Relaxed structures: TaW2MoSe8

One point defect at a time was put into TaW2MoSe8: W vacancy (site 1 of 2); Ta-on-W antisite (site 1 of 2); W vacancy (site 2 of 2). The perfect cell has 24 atoms. Its lattice was held, and the atoms relaxed.

A neutral W vacancy (site 1 of 2) in TaW2MoSe8 (Pmm2), 24-atom cell, relaxed in PBE+D3(BJ) (VASP):
{"group": "Amm2", "cell": {"a": 12.655, "b": 6.637, "c": 11.505}, "sites": [["Mo", "4d", 0, 0.2499, 0.9163], ["Se", "4c", 0.1314, 0, 0.3335], ["Se", "4c", 0.1318, 0, 0.8337], ["Se", "4c", 0.3598, 0, 0.1625], ["Se", "4c", 0.3701, 0, 0.6711], ["Se", "8f", 0.1314, 0.2494, 0.5833], ["Se", "8f", 0.3684, 0.248, 0.4149], ["Ta", "4e", 0.5, 0.2367, 0.0826], ["W", "2a", 0, 0, 0.1671], ["W", "2a", 0, 0, 0.6677], ["W", "2b", 0.5, 0, 0.8413]]}

A neutral Ta-on-W antisite (site 1 of 2) in TaW2MoSe8 (Pmm2), 24-atom cell, relaxed in PBE+D3(BJ) (VASP):
{"group": "Amm2", "cell": {"a": 12.655, "b": 6.637, "c": 11.505}, "sites": [["Mo", "4d", 0, 0.2499, 0.9161], ["Se", "4c", 0.1316, 0, 0.3334], ["Se", "4c", 0.1316, 0, 0.8334], ["Se", "4c", 0.3603, 0, 0.1667], ["Se", "4c", 0.3669, 0, 0.6677], ["Se", "8f", 0.1314, 0.2499, 0.5831], ["Se", "8f", 0.3669, 0.2486, 0.9162], ["Ta", "2b", 0.5, 0, 0.3286], ["Ta", "4e", 0.5, 0.2428, 0.0857], ["W", "2a", 0, 0, 0.1671], ["W", "2a", 0, 0, 0.6672], ["W", "2b", 0.5, 0, 0.8334]]}

A neutral W vacancy (site 2 of 2) in TaW2MoSe8 (Pmm2), 24-atom cell, relaxed in PBE+D3(BJ) (VASP):
{"group": "Amm2", "cell": {"a": 12.655, "b": 6.637, "c": 11.505}, "sites": [["Mo", "4d", 0, 0.2478, 0.419], ["Se", "4c", 0.1294, 0, 0.3351], ["Se", "4c", 0.131, 0, 0.8365], ["Se", "4c", 0.361, 0, 0.665], ["Se", "4c", 0.367, 0, 0.1654], ["Se", "8f", 0.1282, 0.2472, 0.0872], ["Se", "8f", 0.3681, 0.2479, 0.9124], ["Ta", "4e", 0.5, 0.2426, 0.5836], ["W", "2a", 0, 0, 0.6689], ["W", "2b", 0.5, 0, 0.3311], ["W", "2b", 0.5, 0, 0.825]]}
